Relaxed structures: BaZnOS

Films of BaZnOS with (100) faces were cut to different thicknesses. Each has the bulk's composition, and bare surfaces. Indices refer to the conventional cell of the ordered crystal (Pca21). The in-plane lattice was held at the bulk's, and all atoms relaxed.

BaZnOS (Pca21), relaxed in HSE06:
{"group": "Pca2_1", "cell": {"a": 6.293, "b": 9.063, "c": 6.037}, "sites": [["Ba", "4a", 0.0134, 0.1912, 0.992], ["O", "4a", 0.1215, 0.545, 0.3749], ["S", "4a", 0.015, 0.8314, 0.9946], ["Zn", "4a", 0.0968, 0.5719, 0.0341]]}

BaZnOS (Pca21), relaxed in PBEsol:
{"group": "Pca2_1", "cell": {"a": 6.237, "b": 8.81, "c": 5.971}, "sites": [["Ba", "4a", 0.0216, 0.1983, 0.0006], ["O", "4a", 0.1283, 0.5367, 0.364], ["S", "4a", 0.0242, 0.8391, 0.0024], ["Zn", "4a", 0.0943, 0.5773, 0.0285]]}

BaZnOS (Pca21), relaxed in r2SCAN+D4:
{"group": "Pca2_1", "cell": {"a": 6.274, "b": 8.837, "c": 6.0}, "sites": [["Ba", "4a", 0.0242, 0.2005, 0.0035], ["O", "4a", 0.131, 0.5324, 0.3602], ["S", "4a", 0.0262, 0.8381, 0.0051], ["Zn", "4a", 0.0948, 0.5759, 0.0268]]}

The (100) surface of BaZnOS (Pca21), 6.2 Å film, relaxed in HSE06:
16
Lattice="9.0624 0 0 0 6.0377 0 0 0 17.7184" pbc="T T F"
O 3.982 0.826 6.866
Ba 1.666 0.061 7.102
Ba 7.398 3.062 7.242
S 7.568 0.039 7.325
Zn 3.745 2.625 7.361
S 1.515 3.107 7.416
Zn 5.285 5.852 7.802
O 5.09 3.802 7.999
O 5.09 0.783 9.72
Zn 5.285 2.833 9.917
S 1.515 0.088 10.302
S 7.568 3.058 10.393
Zn 3.745 5.644 10.357
Ba 7.398 0.043 10.476
Ba 1.666 3.08 10.617
O 3.982 3.845 10.853

The (100) surface of BaZnOS (Pca21), 6.2 Å film, relaxed in PBEsol:
16
Lattice="8.81 0 0 0 5.9708 0 0 0 17.7184" pbc="T T F"
O 3.948 0.888 6.77
Ba 1.668 0.009 7.115
Ba 7.129 2.963 7.229
Zn 3.609 2.618 7.399
S 7.421 5.95 7.388
S 1.405 3.022 7.475
Zn 5.166 5.841 7.792
O 4.895 3.839 8.054
O 4.895 0.854 9.664
Zn 5.166 2.856 9.927
S 1.405 0.036 10.244
S 7.421 2.965 10.33
Zn 3.609 5.603 10.319
Ba 7.129 5.948 10.49
Ba 1.668 2.994 10.603
O 3.948 3.874 10.948

The (100) surface of BaZnOS (Pca21), 6.2 Å film, relaxed in r2SCAN:
16
Lattice="8.9058 0 0 0 6.0241 0 0 0 17.7184" pbc="T T F"
O 3.997 0.9 6.787
Ba 1.687 0.016 7.085
Ba 7.205 2.99 7.204
S 7.474 6.004 7.348
Zn 3.661 2.642 7.388
S 1.447 3.055 7.433
Zn 5.21 5.88 7.793
O 4.943 3.868 8.05
O 4.943 0.856 9.668
Zn 5.21 2.868 9.925
S 1.447 0.043 10.286
Zn 3.661 5.654 10.331
S 7.474 2.992 10.37
Ba 7.205 6.002 10.514
Ba 1.687 3.028 10.633
O 3.997 3.912 10.932

The (100) surface of BaZnOS (Pca21), 9.4 Å film, relaxed in HSE06:
24
Lattice="9.0624 0 0 0 6.0377 0 0 0 20.8369" pbc="T T F"
O 3.914 0.81 6.893
Ba 1.609 0.033 7.076
Ba 7.251 3.049 7.219
S 1.401 3.078 7.165
S 7.47 0.015 7.286
Zn 3.643 2.615 7.318
Zn 5.178 5.862 7.932
O 4.943 3.768 8.094
O 5.063 0.786 9.739
Zn 5.206 2.817 9.933
S 1.562 0.093 10.386
Ba 1.623 3.116 10.375
Ba 7.44 0.097 10.462
S 7.5 3.111 10.451
Zn 3.857 5.836 10.904
O 3.999 3.804 11.098
O 4.12 0.75 12.742
Zn 3.885 2.843 12.904
Zn 5.42 5.634 13.519
Ba 1.812 0.03 13.618
S 1.592 3.034 13.551
S 7.662 0.059 13.672
Ba 7.454 3.052 13.76
O 5.148 3.828 13.944

The (100) surface of BaZnOS (Pca21), 9.4 Å film, relaxed in PBEsol:
24
Lattice="8.81 0 0 0 5.9708 0 0 0 20.8369" pbc="T T F"
O 3.918 0.868 6.814
S 1.298 2.981 7.141
Ba 7.001 2.945 7.21
Ba 1.653 5.94 7.185
Zn 3.517 2.62 7.314
S 7.359 5.922 7.397
Zn 5.096 5.84 7.924
O 4.749 3.809 8.13
O 4.86 0.85 9.696
Zn 5.087 2.838 9.934
Ba 1.638 3.033 10.324
S 1.461 0.048 10.434
S 7.349 3.034 10.403
Ba 7.172 0.048 10.513
Zn 3.723 5.823 10.903
O 3.95 3.836 11.14
O 4.061 0.823 12.706
Zn 3.714 2.854 12.913
S 1.451 2.937 13.44
Zn 5.293 5.605 13.523
Ba 1.809 5.93 13.627
Ba 7.157 2.955 13.652
S 7.512 5.966 13.696
O 4.892 3.854 14.023

The (100) surface of BaZnOS (Pca21), 9.4 Å film, relaxed in r2SCAN:
24
Lattice="8.9058 0 0 0 6.0241 0 0 0 20.8369" pbc="T T F"
O 3.954 0.887 6.825
S 1.321 3.014 7.099
Ba 1.655 6.001 7.094
Ba 7.042 2.964 7.176
Zn 3.546 2.643 7.311
S 7.393 5.967 7.338
Zn 5.12 5.881 7.929
O 4.774 3.836 8.135
O 4.926 0.853 9.696
Zn 5.119 2.852 9.941
Ba 1.632 3.073 10.33
S 1.517 0.06 10.4
S 7.389 3.072 10.437
Ba 7.274 0.061 10.507
Zn 3.787 5.864 10.895
O 3.98 3.865 11.14
O 4.132 0.824 12.702
Zn 3.786 2.869 12.908
S 1.513 2.955 13.499
Zn 5.36 5.655 13.526
S 7.585 0.002 13.738
Ba 7.251 2.989 13.743
Ba 1.864 5.976 13.661
O 4.952 3.9 14.012

The (100) surface of BaZnOS (Pca21), 12.5 Å film, relaxed in HSE06:
32
Lattice="9.0624 0 0 0 6.0377 0 0 0 23.9554" pbc="T T F"
O 3.941 0.8 6.903
Ba 1.628 0.032 7.077
Ba 7.27 3.043 7.162
S 1.436 3.079 7.151
S 7.479 0.007 7.269
Zn 3.672 2.607 7.315
Zn 5.197 5.857 7.952
O 4.957 3.758 8.119
O 5.104 0.78 9.763
Zn 5.276 2.806 9.931
S 7.616 3.082 10.296
S 1.63 0.076 10.352
Ba 7.468 0.069 10.44
Ba 1.754 3.111 10.353
Zn 3.938 5.849 11.005
O 4.134 3.792 11.181
O 4.134 0.773 12.774
Zn 3.938 2.831 12.951
Ba 7.468 3.088 13.516
Ba 1.754 0.092 13.603
S 1.63 3.095 13.604
S 7.616 0.063 13.66
Zn 5.276 5.825 14.025
O 5.104 3.799 14.193
O 4.957 0.739 15.836
Zn 5.197 2.839 16.004
Zn 3.672 5.626 16.64
S 7.479 3.026 16.687
Ba 7.27 0.024 16.793
S 1.436 0.06 16.804
Ba 1.628 3.051 16.878
O 3.941 3.819 17.052

The (100) surface of BaZnOS (Pca21), 12.5 Å film, relaxed in PBEsol:
32
Lattice="8.81 0 0 0 5.9708 0 0 0 23.9554" pbc="T T F"
O 3.92 0.852 6.838
Ba 7.016 2.948 7.167
S 1.321 2.988 7.169
Ba 1.643 5.945 7.181
Zn 3.536 2.608 7.329
S 7.351 5.924 7.383
Zn 5.099 5.831 7.955
O 4.761 3.791 8.167
O 4.891 0.838 9.732
Zn 5.157 2.819 9.943
Ba 1.757 3.025 10.33
S 7.457 3.004 10.25
S 1.516 0.031 10.412
Ba 7.189 0.02 10.514
Zn 3.784 5.818 10.994
O 4.08 3.817 11.227
O 4.08 0.831 12.728
Zn 3.784 2.833 12.962
Ba 7.189 3.005 13.441
S 1.516 3.016 13.544
Ba 1.757 0.04 13.626
S 7.457 0.019 13.705
Zn 5.157 5.805 14.012
O 4.891 3.823 14.223
O 4.761 0.805 15.788
Zn 5.099 2.846 16
S 7.351 2.939 16.572
Zn 3.536 5.593 16.627
S 1.321 0.003 16.787
Ba 1.643 2.96 16.775
Ba 7.016 5.934 16.789
O 3.92 3.837 17.118

The (100) surface of BaZnOS (Pca21), 12.5 Å film, relaxed in r2SCAN:
32
Lattice="8.9058 0 0 0 6.0241 0 0 0 23.9554" pbc="T T F"
O 3.965 0.873 6.837
S 1.354 3.019 7.096
Ba 7.064 2.962 7.113
Ba 1.656 6.004 7.095
Zn 3.573 2.635 7.303
S 7.391 5.964 7.312
Zn 5.129 5.875 7.949
O 4.786 3.821 8.162
O 4.955 0.846 9.724
Zn 5.205 2.84 9.937
S 7.523 3.031 10.243
Ba 1.786 3.06 10.31
S 1.573 0.038 10.384
Ba 7.287 0.019 10.49
Zn 3.856 5.87 10.992
O 4.143 3.853 11.228
O 4.143 0.84 12.728
Zn 3.856 2.857 12.963
Ba 7.287 3.031 13.465
Ba 1.786 0.048 13.645
S 1.573 3.05 13.572
S 7.523 0.019 13.713
Zn 5.205 5.852 14.019
O 4.955 3.858 14.231
O 4.786 0.809 15.793
Zn 5.129 2.863 16.007
S 7.391 2.952 16.644
Zn 3.573 5.647 16.652
Ba 7.064 5.974 16.843
S 1.354 0.007 16.86
Ba 1.656 2.992 16.861
O 3.965 3.885 17.119

The (100) surface of BaZnOS (Pca21), 15.6 Å film, relaxed in HSE06:
40
Lattice="9.0624 0 0 0 6.0377 0 0 0 27.0739" pbc="T T F"
O 3.941 0.799 6.916
Ba 1.625 0.028 7.049
Ba 7.252 3.04 7.15
S 1.425 3.075 7.08
S 7.469 0.003 7.261
Zn 3.661 2.609 7.296
Zn 5.191 5.855 7.97
O 4.937 3.752 8.125
O 5.118 0.772 9.783
Zn 5.273 2.799 9.932
S 1.651 0.073 10.328
Ba 1.761 3.109 10.294
S 7.613 3.086 10.277
Ba 7.502 0.072 10.425
Zn 3.949 5.845 11.024
O 4.146 3.779 11.205
O 4.098 0.774 12.799
Zn 3.864 2.821 12.956
S 1.507 3.066 13.445
Ba 7.316 3.08 13.473
S 7.555 0.047 13.629
Ba 1.746 0.062 13.601
Zn 5.199 5.84 14.118
O 4.964 3.793 14.275
O 4.917 0.76 15.869
Zn 5.113 2.826 16.05
Ba 1.56 3.09 16.649
S 7.411 3.091 16.746
S 1.449 0.067 16.797
Ba 7.302 0.09 16.78
Zn 3.789 5.818 17.142
O 3.944 3.79 17.291
O 4.125 0.733 18.949
Zn 3.872 2.836 19.103
S 1.593 3.022 19.813
Zn 5.402 5.628 19.778
Ba 1.81 0.021 19.924
S 7.638 0.056 19.994
Ba 7.438 3.047 20.025
O 5.121 3.818 20.158

The (100) surface of BaZnOS (Pca21), 15.6 Å film, relaxed in PBEsol:
40
Lattice="8.81 0 0 0 5.9708 0 0 0 27.0739" pbc="T T F"
O 3.926 0.85 6.867
S 1.317 2.984 7.093
Ba 7.005 2.941 7.172
Ba 1.644 5.941 7.168
Zn 3.528 2.613 7.316
S 7.348 5.915 7.39
Zn 5.099 5.827 7.989
O 4.742 3.784 8.19
O 4.917 0.826 9.769
Zn 5.165 2.811 9.959
Ba 1.777 3.027 10.276
S 7.465 3.007 10.251
S 1.548 0.029 10.402
Ba 7.233 0.021 10.515
Zn 3.802 5.813 11.028
O 4.105 3.806 11.265
O 4.053 0.83 12.769
Zn 3.712 2.822 12.972
S 1.399 2.99 13.376
Ba 7.053 3 13.42
Ba 1.757 0.014 13.654
S 7.411 0.005 13.698
Zn 5.098 5.808 14.102
O 4.757 3.815 14.305
O 4.705 0.82 15.809
Zn 5.008 2.828 16.046
Ba 1.577 3.006 16.559
S 7.262 3.014 16.672
S 1.345 0.022 16.823
Ba 7.033 0.041 16.798
Zn 3.645 5.797 17.115
O 3.893 3.811 17.305
O 4.068 0.798 18.884
Zn 3.711 2.842 19.085
S 1.462 2.93 19.684
Zn 5.282 5.598 19.758
Ba 7.166 2.956 19.906
Ba 1.805 5.927 19.902
S 7.493 5.97 19.981
O 4.884 3.836 20.206

The (100) surface of BaZnOS (Pca21), 15.6 Å film, relaxed in r2SCAN:
40
Lattice="8.9058 0 0 0 6.0241 0 0 0 27.0739" pbc="T T F"
O 3.968 0.87 6.86
S 1.346 3.015 7.002
Ba 7.048 2.955 7.104
Ba 1.654 6 7.059
Zn 3.561 2.638 7.28
S 7.383 5.955 7.303
Zn 5.126 5.869 7.978
O 4.762 3.811 8.177
O 4.989 0.833 9.754
Zn 5.212 2.831 9.943
S 7.531 3.037 10.223
Ba 1.806 3.062 10.239
S 1.615 0.036 10.349
Ba 7.343 0.024 10.476
Zn 3.88 5.864 11.019
O 4.169 3.839 11.26
O 4.11 0.844 12.759
Zn 3.77 2.848 12.967
S 1.438 3.016 13.38
Ba 7.12 3.026 13.42
Ba 1.786 0.014 13.654
S 7.468 0.004 13.694
Zn 5.136 5.86 14.106
O 4.796 3.856 14.315
O 4.737 0.827 15.813
Zn 5.026 2.852 16.055
Ba 1.563 3.036 16.598
S 7.291 3.048 16.725
Ba 7.1 0.05 16.835
S 1.375 0.025 16.85
Zn 3.694 5.843 17.131
O 3.917 3.845 17.32
O 4.144 0.799 18.897
Zn 3.78 2.857 19.096
S 1.523 2.943 19.77
Zn 5.345 5.65 19.794
Ba 7.252 2.988 20.015
Ba 1.858 5.967 19.97
S 7.56 0.003 20.072
O 4.938 3.882 20.214

The (100) surface of BaZnOS (Pca21), 15.6 Å film, relaxed in r2SCAN+D4:
40
Lattice="8.8374 0 0 0 5.9996 0 0 0 27.0739" pbc="T T F"
O 3.965 0.883 6.848
S 1.315 2.989 7
Ba 6.976 2.923 7.103
Ba 1.656 5.96 7.083
Zn 3.525 2.637 7.279
S 7.344 5.914 7.334
Zn 5.092 5.85 7.989
O 4.698 3.815 8.199
O 4.933 0.845 9.751
Zn 5.178 2.829 9.952
Ba 1.805 3.04 10.234
S 7.488 3.015 10.218
S 1.588 0.028 10.368
Ba 7.274 0.012 10.5
Zn 3.845 5.847 11.025
O 4.158 3.841 11.279
O 4.099 0.857 12.753
Zn 3.732 2.843 12.97
S 1.41 2.996 13.365
Ba 7.052 3.004 13.405
Ba 1.785 0.004 13.669
S 7.428 5.996 13.709
Zn 5.105 5.843 14.103
O 4.739 3.857 14.321
O 4.68 0.841 15.795
Zn 4.992 2.847 16.049
Ba 1.564 3.012 16.574
S 7.249 3.027 16.706
Ba 7.032 0.041 16.84
S 1.349 0.015 16.856
Zn 3.659 5.829 17.122
O 3.904 3.844 17.323
O 4.139 0.815 18.875
Zn 3.745 2.85 19.085
S 1.493 2.914 19.739
Zn 5.313 5.637 19.795
Ba 7.181 2.961 19.991
Ba 1.861 5.923 19.971
S 7.523 5.988 20.074
O 4.872 3.883 20.226
